Magnetic moments of NbNi3P2 (Pm)

The starting structure is Materials Project mp-1220579.

VASP relaxed the atoms and the lattice in PBE, with PBE PAW potentials (P, Ni_pv, Nb_pv), a 520 eV cutoff, Gaussian smearing of 0.1 eV and 5×7×3 k-points along the computed cell's own vectors. The spins are collinear and spin–orbit coupling is left out, so no moment has an orbital part. An atom's moment is the part within a sphere round it, so the atoms' moments needn't add up to the cell's.

Computing times, on virtual CPUs of a shared server
Method | k-points | Work | Runs | Total CPU time
PBE (VASP) | 5×7×3 | 1 cell of 18 atoms, relaxed | 8 | 6 h
A total includes any relaxation, mostly from another method's geometry, and further runs for band edges, spin states, other properties or references, whose cells and meshes can differ.

The PBE formation energy is against the pure elements, each relaxed by the same method, and has no fitted corrections. In a test on known compounds, such values lay typically 0.05 eV per atom from measured enthalpies, and over 0.18 in one case of ten. It doesn't show whether the crystal is stable against other compounds.

The crystal is monoclinic (Pm). Its 18-atom cell in extended XYZ format, in Å:
18
Lattice="5.9075 0 -0.0211 0 3.5663 0 -0.1219 0 10.488" pbc="T T T"
P 5.783 0 6.926
P 2.934 0 1.639
P 2.85 0 8.779
P -0.008 0 3.503
P -0.108 1.783 10.39
P 2.973 1.783 5.285
Ni 4.253 0 10.426
Ni 1.397 0 5.218
Ni 3.647 0 6.651
Ni 0.775 0 1.176
Ni 0.534 0 9.112
Ni 3.782 0 4.055
Ni 2.207 1.783 10.3
Ni 5.256 1.783 5.506
Ni 4.545 1.783 8.427
Nb 1.775 1.783 3.078
Nb 1.638 1.783 7.399
Nb 4.703 1.783 2.075

Spin moments in μB, in the same order of atoms:
PBE: 0.00 0.00 0.00 0.00 0.00 0.00 0.00 0.00 0.00 0.00 0.00 0.00 0.00 0.00 0.00 0.00 0.00 0.00

Net spin moment of the 18-atom cell: PBE gives 0.00 μB
Formation energy: PBE gives −0.658 eV/atom
Volume: PBE gives 12.28 Å³ per atom

In PBE the state given has no atom with a moment of 0.1 μB or more, and no gap or one of under 0.1 eV. Its spins started with sizes of 1.5 μB on Ni. The crystal was first relaxed from a start with parallel spins, and two other patterns of signs were then tried at that geometry. Both ended with much the same moments as the first. An order that wasn't tried may lie lower. The relaxation kept the symmetry of the atoms and their starting spins. Any distortions of under 0.02 Å were then averaged out.